Computed properties of PbTiGe2O7 (C2)

PbTiGe2O7 was built from CaTiGe2O7 (C2) by replacing Ca by Pb.

VASP relaxed the cell in HSE06, with PBE PAW potentials (O, Ti_sv, Ge_d, Pb_d), a 520 eV cutoff, Gaussian smearing of 0.02 eV, 25% exact exchange screened at 0.2 1/Å, and energies, forces and stresses corrected to twice the k-points along each axis by r2SCAN's change. A copy was also relaxed with r2SCAN (VASP) and the machine-learned potential SevenNet-0.

Computing times, on virtual CPUs of a shared AMD EPYC server
Method | k-points | One run
HSE06 (VASP) | 3×3×3 | 10 min on 16 CPUs
r2SCAN (VASP) | 5×5×5 | 4.8 min on 4 CPUs
DD-RSH-CAM (VASP) | 3×3×3 | 7.6 min on 16 CPUs
HSE06+BSE (VASP) | 5×5×6 | 18 min on 16 CPUs
SevenNet-0 | n/a | under 1 s on 1 CPU
One run is the wall time to compute the 11-atom cell from scratch, at fixed geometry with those k-points, plus any analysis of its bands, orbitals and charges, which differs between methods. One run of DD-RSH-CAM (VASP) leaves out the run for its permittivity. Semilocal runs correct the energies, forces and stresses of HSE06 (VASP) for a coarse k-mesh, and a single run's time leaves them out. The time of a method with +BSE in its name includes its semilocal bands and screening, but not the run whose gap it borrows.

Spin-orbit coupling is left out of the properties listed below, though the crystal holds Pb. The HSE06 k-mesh is coarse, which can put its gap about 0.05 eV off.

The crystal is monoclinic (C2). Its primitive cell in fractional coordinates:
a, b, c = 5.54, 5.54, 4.784 Å; α, β, γ = 95.88°, 95.88°, 100.6°
O 0.8054 0.1946 0.5
O 0.3411 0.9098 0.2547
O 0.0902 0.6589 0.7453
O 0.7166 0.6116 0.2275
O 0.3884 0.2834 0.7725
O 0.564 0.8278 0.7802
O 0.1722 0.436 0.2198
Pb 0.9957 0.0043 0
Ti 0.4052 0.5948 0
Ge 0.9424 0.4954 0.4289
Ge 0.5046 0.0576 0.5711

Ti has 6 O at 1.90 to 2.13 Å; Ge has 4 O at 1.72 to 1.78 Å; Pb has 8 O at 2.33 to 2.89 Å.

Property | HSE06 | r2SCAN | SevenNet-0
Band gap (eV) | 3.72 | 2.64 | n/a
Formation energy (eV/atom) | −2.030 | −2.137 | −1.970
Volume per atom (Å³) | 12.95 | 12.94 | 13.38
Bulk modulus (GPa) | n/a | n/a | 104
Harmonic-mean hole mass (m_e) | n/a | 1.63 | n/a

The hybrid DD-RSH-CAM in the program VASP disagrees on the band gap, giving 4.79 eV. TASK in the program GPAW has no result, as it didn't converge within the allowed steps. Excitons were added by the Bethe-Salpeter equation (HSE06+BSE, in VASP), on r2SCAN bands moved rigidly to the gap of HSE06. In tests, such excitons' binding energies lay 10 to 90% above those of published calculations. The ions are held still. In a polar crystal their screening weakens the real binding, at times severalfold if it is well under 1 eV. The equation's k-mesh and limited bands can put its refractive index 5% off, or 10% near the absorption edge. HSE06's gap is often 1 to 3 eV too narrow in a wide-gap crystal, and about 1 eV in a thin film, which puts the excitons too low by as much, and an index up to 15% too high. In HSE06+BSE, the lowest direct exciton's binding energy is 0.78 eV, the lowest bright exciton's energy is 3.15 eV and the mean refractive index at 589 nm is 2.28. The binding energy counts from the smallest direct gap, and that exciton is dark or weak.

At 0 K, SevenNet-0 finds no imaginary vibration in a supercell of 22 atoms.